Monoclinic Ag2Ni3VO8 from first principles

The starting structure is that of Li2SnMn3O8 (Cmc21), with Mn replaced by Ni, Sn replaced by V, and Li replaced by Ag.

Method
VASP relaxed the atoms and the lattice in PBE+U, with PBE PAW potentials (O, V_pv, Ni_pv, Ag), a 520 eV cutoff, Gaussian smearing of 0.05 eV, U = 3.25 eV on V d, U = 6.2 eV on Ni d and 4×4×3 k-points along the computed cell's own vectors. r2SCAN was run once at that geometry, with no U, from the same starting spins. The spins are collinear and spin–orbit coupling is left out, so no moment has an orbital part. An atom's moment is the part within a sphere round it, so the atoms' moments needn't add up to the cell's. In a test, such moments on V to Ni lay typically 0.2 to 0.4 μB from measured ordered moments. In a test, a search of spin orders like the one below ended with antiparallel spins for three in four known antiferromagnets, and with parallel ones for seven in eight ferromagnets.

Computing times, on virtual CPUs of a shared Intel Xeon server
Method | k-points | Work | Runs | Total CPU time
PBE+U (VASP) | 4×4×3 | 1 cell of 28 atoms, relaxed | 16 | 26 h
r2SCAN (VASP) | 4×4×3 | 1 cell of 28 atoms, fixed geometry | 1 | 3.4 h
A total includes any relaxation, mostly from another method's geometry, and further runs for band edges, spin states, other properties or references, whose cells and meshes can differ.

The atoms moved far, or the cell changed much in shape, as it relaxed. So its bonds may not be those of the starting structure. The relaxed crystal lies within 0.1 Å of the higher symmetry Cmc21. In a test of crystals so near a higher symmetry, about one in twenty had stopped over 1 meV per atom short of its minimum. In a metal, r2SCAN tends to overstate moments. The PBE+U formation energy is against the pure elements, each relaxed by the same method but with no U on V or Ni. It includes the fitted corrections of Wang et al. (2021) that the Materials Project uses: −0.687 eV for each O, −1.700 eV for each V and −2.541 eV for each Ni. In a test on known compounds, such values lay typically 0.05 eV per atom from measured enthalpies, and over 0.18 in one case of ten. It doesn't show whether the crystal is stable against other compounds.

Results
Property | Method and value
Net spin moment of the 28-atom cell | PBE+U gives 0.00 μB, r2SCAN gives 0.00 μB
Formation energy | PBE+U gives −1.152 eV/atom
Volume | PBE+U gives 11.12 Å³ per atom

In PBE+U the state given has antiparallel spins that cancel, and no gap or one of under 0.1 eV. Its spins started with sizes of 3 μB on Ni. The crystal was first relaxed from a start with parallel spins, and two other patterns of signs were then tried at that geometry. The lower lay 5 meV per atom of Ni below the first state, so it was relaxed in its turn and is the one given. The first had parallel spins, with a net moment of 10.14 μB for this cell. So small a difference leaves the true order open. The relaxation kept the symmetry of the atoms and their starting spins. Any distortions of under 0.02 Å were then averaged out. The crystal started in the space group Cmc21 and ended in Cc. That change may belong to this one state at 0 K, and need not be seen in a sample.

Structure
The crystal is monoclinic (Cc). Its 28-atom cell in JSON:
{"lattice_angstrom": [[3.17, -5.2814, -0.0079], [3.17, 5.2814, -0.0079], [-0.0231, 0.0, 9.2975]], "species": ["O", "O", "O", "O", "O", "O", "O", "O", "O", "O", "O", "O", "O", "O", "O", "O", "V", "V", "Ni", "Ni", "Ni", "Ni", "Ni", "Ni", "Ag", "Ag", "Ag", "Ag"], "fractional": [[0.2937, 0.1598, 0.5869], [0.031, 0.9642, 0.3421], [0.1861, 0.8131, 0.0971], [0.5224, 0.4794, 0.2916], [0.4794, 0.5224, 0.7916], [0.8364, 0.7037, 0.5854], [0.4422, 0.9345, 0.3614], [0.0727, 0.5564, 0.3636], [0.7229, 0.2818, 0.1402], [0.2818, 0.7229, 0.6402], [0.9345, 0.4422, 0.8614], [0.5564, 0.0727, 0.8636], [0.8131, 0.1861, 0.5971], [0.1598, 0.2937, 0.0869], [0.9642, 0.031, 0.8421], [0.7037, 0.8364, 0.0854], [0.1293, 0.8698, 0.5017], [0.8698, 0.1293, 0.0017], [0.334, 0.1297, 0.2146], [0.8714, 0.6627, 0.2136], [0.3533, 0.6535, 0.1972], [0.6535, 0.3533, 0.6972], [0.1297, 0.334, 0.7146], [0.6627, 0.8714, 0.7136], [0.2219, 0.7789, 0.8761], [0.5717, 0.4233, 0.9805], [0.4233, 0.5717, 0.4805], [0.7789, 0.2219, 0.3761]]}

Spin moments in μB, in the same order of atoms:
PBE+U: −0.01 0.02 0.03 0.15 −0.15 0.02 0.05 0.06 −0.01 0.01 −0.05 −0.06 −0.03 0.01 −0.02 −0.02 −0.04 0.04 1.75 −1.72 1.76 −1.76 −1.75 1.72 0.01 −0.21 0.21 −0.01
r2SCAN: −0.03 0.02 0.06 0.24 −0.24 0.02 0.14 0.02 −0.01 0.01 −0.14 −0.02 −0.06 0.03 −0.02 −0.02 −0.04 0.04 1.60 −1.50 1.63 −1.63 −1.60 1.50 0.00 −0.26 0.26 0.00